Relaxed structures: GaAlAsSb

The amount of O in GaAlAsSb was varied, by putting it in place of one As atom (next to 4 Al) in cells of 32 and 16 atoms. In each cell the atoms and the lattice relaxed.

O substituting for As (next to 4 Al) in GaAlAsSb (P3m1), 12.5% O, spin-polarized, relaxed in PBE (VASP):
32
Lattice="8.5174 0.0863 -0.0736 -4.184 7.2469 0 -0.1195 -0.069 13.6217" pbc="T T T"
Al 4.363 2.47 0.096
Al 2.229 6.166 0.096
Al -2.1 6.034 0.216
Al 0.279 2.577 0.6
O 0.588 2.755 2.444
As 4.139 2.507 2.561
As 2.149 5.954 2.561
As -2.061 6.057 2.672
Al 1.876 1.482 3.145
Al 0.13 4.507 3.145
Al 4.349 4.926 3.354
Al 5.763 0.912 3.487
As 2.009 1.236 5.676
As -0.017 4.745 5.676
As 6.276 1.208 5.835
As 4.239 4.863 5.83
Ga -2.122 6.021 6.474
Ga -0.053 2.385 6.561
Ga 4.139 2.419 6.551
Ga 2.072 5.998 6.551
Sb -0.11 2.352 9.237
Sb -2.133 6.015 9.206
Sb 4.172 2.376 9.26
Sb 2.052 6.049 9.26
Ga 4.241 4.864 10.063
Ga 2.018 1.195 10.22
Ga -0.048 4.774 10.22
Ga 6.34 1.245 10.272
Sb 4.205 4.843 12.73
Sb 2.06 1.181 12.903
Sb -0.039 4.817 12.903
Sb 6.542 1.361 12.993

O substituting for As (next to 4 Al) in GaAlAsSb (P3m1), 25% O, spin-polarized, relaxed in PBE (VASP):
16
Lattice="4.2523 0 0 -2.1261 3.6819 -0.0131 0 -0.0962 26.5837" pbc="T T T"
Al -0.012 2.496 0.74
O -0.012 2.766 2.504
Al 2.114 0.83 2.864
As 2.114 1.187 5.332
Ga -0.012 2.421 6.085
Sb -0.012 2.366 8.78
Ga 2.114 1.142 9.748
Sb 2.114 1.156 12.429
Al -0.012 2.387 13.41
As -0.012 2.396 15.905
Al 2.114 1.171 16.66
As 2.114 1.173 19.162
Ga -0.012 2.402 19.911
Sb -0.012 2.458 22.625
Ga 2.114 1.236 23.582
Sb 2.114 1.18 26.334
